Relaxed structures: ScInGaAlO6

In ScInGaAlO6, every O atom was replaced by S or Se. Each began in the structure of ScInGaAlO6, and the atoms and the lattice relaxed within its symmetry.

ScInGaAlO6 (R3), relaxed in MS1 (VASP):
{"group": "R3", "cell": {"a": 5.247, "c": 13.215}, "sites": [["Al", "3a", 0, 0, 0.4973], ["Ga", "3a", 0, 0, 0.0027], ["In", "3a", 0, 0, 0.2728], ["O", "9b", 0.0229, 0.4061, 0.2549], ["O", "9b", 0.0608, 0.7112, 0.0818], ["Sc", "3a", 0, 0, 0.717]]}

ScInGaAlS6 (R3), relaxed in PBEsol (VASP):
{"group": "R3", "cell": {"a": 6.29, "c": 17.001}, "sites": [["Al", "3a", 0, 0, 0.5014], ["Ga", "3a", 0, 0, 0.9933], ["In", "3a", 0, 0, 0.6946], ["S", "9b", 0.0079, 0.6402, 0.2502], ["S", "9b", 0.044, 0.3388, 0.0825], ["Sc", "3a", 0, 0, 0.3128]]}

ScInGaAlS6 (R3), relaxed in r2SCAN (VASP):
{"group": "R3", "cell": {"a": 6.33, "c": 17.109}, "sites": [["Al", "3a", 0, 0, 0.5013], ["Ga", "3a", 0, 0, 0.9927], ["In", "3a", 0, 0, 0.6952], ["S", "9b", 0.0091, 0.6396, 0.2506], ["S", "9b", 0.0438, 0.3404, 0.0821], ["Sc", "3a", 0, 0, 0.3126]]}

ScInGaAlS6 (R3), relaxed in HSE06 (VASP):
{"group": "R3", "cell": {"a": 6.321, "c": 17.095}, "sites": [["Al", "3a", 0, 0, 0.5014], ["Ga", "3a", 0, 0, 0.9924], ["In", "3a", 0, 0, 0.6953], ["S", "9b", 0.0099, 0.6393, 0.251], ["S", "9b", 0.0443, 0.3411, 0.0817], ["Sc", "3a", 0, 0, 0.3128]]}

ScInGaAlSe6 (R3), relaxed in PBEsol (VASP):
{"group": "R3", "cell": {"a": 6.622, "c": 18.694}, "sites": [["Al", "3a", 0, 0, 0.4975], ["Ga", "3a", 0, 0, 0.9291], ["In", "3a", 0, 0, 0.7072], ["Sc", "3a", 0, 0, 0.336], ["Se", "9b", 0.0018, 0.3751, 0.7557], ["Se", "9b", 0.0353, 0.6717, 0.2544]]}

ScInGaAlSe6 (R3), relaxed in r2SCAN (VASP):
{"group": "R3", "cell": {"a": 6.689, "c": 18.919}, "sites": [["Al", "3a", 0, 0, 0.5019], ["Ga", "3a", 0, 0, 0.0751], ["In", "3a", 0, 0, 0.2908], ["Sc", "3a", 0, 0, 0.665], ["Se", "9b", 0.0002, 0.699, 0.4117], ["Se", "9b", 0.0073, 0.3741, 0.244]]}

ScInGaAlSe6 (R3), relaxed in MS1 (VASP):
{"group": "R3", "cell": {"a": 6.734, "c": 18.997}, "sites": [["Al", "3a", 0, 0, 0.5022], ["Ga", "3a", 0, 0, 0.0751], ["In", "3a", 0, 0, 0.2889], ["Sc", "3a", 0, 0, 0.6674], ["Se", "9b", 0.0113, 0.3767, 0.2445], ["Se", "9b", 0.0376, 0.6707, 0.0776]]}

ScInGaAlSe6 (R3), relaxed in HSE06 (VASP):
{"group": "R3", "cell": {"a": 6.682, "c": 18.896}, "sites": [["Al", "3a", 0, 0, 0.4973], ["Ga", "3a", 0, 0, 0.9269], ["In", "3a", 0, 0, 0.7102], ["Sc", "3a", 0, 0, 0.3336], ["Se", "9b", 0.0009, 0.7013, 0.5887], ["Se", "9b", 0.0418, 0.3415, 0.0886]]}
